Relaxed structures: GeSiO4

In GeSiO4 at 4 GPa, every Ge atom was replaced by Ti, Zr or Hf. Each began in the structure of GeSiO4, and the atoms and the lattice relaxed at 4 GPa within its symmetry.

GeSiO4 (C2), at 4 GPa, relaxed in vdW-DF-cx (SIESTA):
{"group": "C2", "cell": {"a": 4.491, "b": 8.784, "c": 7.964, "beta": 91.1}, "sites": [["Ge", "4c", 0.1603, 0.3404, 0.1902], ["O", "2a", 0, 0.401, 0], ["O", "2b", 0, 0.629, 0.5], ["O", "4c", 0.0881, 0.6883, 0.8286], ["O", "4c", 0.112, 0.2989, 0.6599], ["O", "4c", 0.1488, 0.0031, 0.732], ["Si", "4c", 0.1608, 0.6543, 0.322]]}

TiSiO4 (C2), at 4 GPa, relaxed in PBEsol (VASP):
{"group": "C2", "cell": {"a": 4.758, "b": 9.18, "c": 8.084, "beta": 92.94}, "sites": [["O", "2a", 0, 0.6417, 0], ["O", "2b", 0, 0.3723, 0.5], ["O", "4c", 0.0674, 0.296, 0.1884], ["O", "4c", 0.1127, 0.7102, 0.3402], ["O", "4c", 0.18, 0.9885, 0.2586], ["Si", "4c", 0.1602, 0.341, 0.6765], ["Ti", "4c", 0.1651, 0.6573, 0.8068]]}

TiSiO4 (C2), at 4 GPa, relaxed in vdW-DF-cx (SIESTA):
{"group": "C2", "cell": {"a": 4.591, "b": 9.059, "c": 8.039, "beta": 93.74}, "sites": [["O", "2a", 0, 0.6341, 0], ["O", "2b", 0, 0.385, 0.5], ["O", "4c", 0.0604, 0.3037, 0.1836], ["O", "4c", 0.1104, 0.7017, 0.3448], ["O", "4c", 0.1408, 0.9878, 0.2564], ["Si", "4c", 0.1731, 0.3428, 0.6761], ["Ti", "4c", 0.1786, 0.6544, 0.8092]]}

ZrSiO4 (C2), at 4 GPa, relaxed in PBEsol (VASP):
{"group": "C2", "cell": {"a": 5.604, "b": 9.295, "c": 6.46, "beta": 95.03}, "sites": [["O", "2a", 0, 0.6865, 0], ["O", "2b", 0, 0.4386, 0.5], ["O", "4c", 0.0663, 0.2691, 0.1956], ["O", "4c", 0.193, 0.7148, 0.4154], ["O", "4c", 0.1982, 0.963, 0.1893], ["Si", "4c", 0.1488, 0.3378, 0.6895], ["Zr", "4c", 0.1503, 0.6528, 0.7438]]}

ZrSiO4 (C2), at 4 GPa, relaxed in vdW-DF-cx (SIESTA):
{"group": "C2", "cell": {"a": 5.41, "b": 9.301, "c": 6.52, "beta": 95.75}, "sites": [["O", "2a", 0, 0.673, 0], ["O", "2b", 0, 0.4426, 0.5], ["O", "4c", 0.0715, 0.2826, 0.1897], ["O", "4c", 0.1672, 0.9623, 0.1986], ["O", "4c", 0.2019, 0.7079, 0.4161], ["Si", "4c", 0.155, 0.3397, 0.6888], ["Zr", "4c", 0.1562, 0.6497, 0.7441]]}

HfSiO4 (C2), at 4 GPa, relaxed in PBEsol (VASP):
{"group": "C2", "cell": {"a": 5.584, "b": 9.24, "c": 6.399, "beta": 94.5}, "sites": [["Hf", "4c", 0.1473, 0.6523, 0.7417], ["O", "2a", 0, 0.6868, 0], ["O", "2b", 0, 0.4398, 0.5], ["O", "4c", 0.0719, 0.2686, 0.1956], ["O", "4c", 0.1925, 0.714, 0.4147], ["O", "4c", 0.2015, 0.9641, 0.1878], ["Si", "4c", 0.1467, 0.3376, 0.6915]]}

HfSiO4 (C2), at 4 GPa, relaxed in vdW-DF-cx (SIESTA):
{"group": "C2", "cell": {"a": 5.398, "b": 9.264, "c": 6.473, "beta": 95.1}, "sites": [["Hf", "4c", 0.1537, 0.6496, 0.7423], ["O", "2a", 0, 0.673, 0], ["O", "2b", 0, 0.4429, 0.5], ["O", "4c", 0.0767, 0.2819, 0.1896], ["O", "4c", 0.1711, 0.9634, 0.1985], ["O", "4c", 0.2011, 0.7074, 0.415], ["Si", "4c", 0.1527, 0.3396, 0.6903]]}
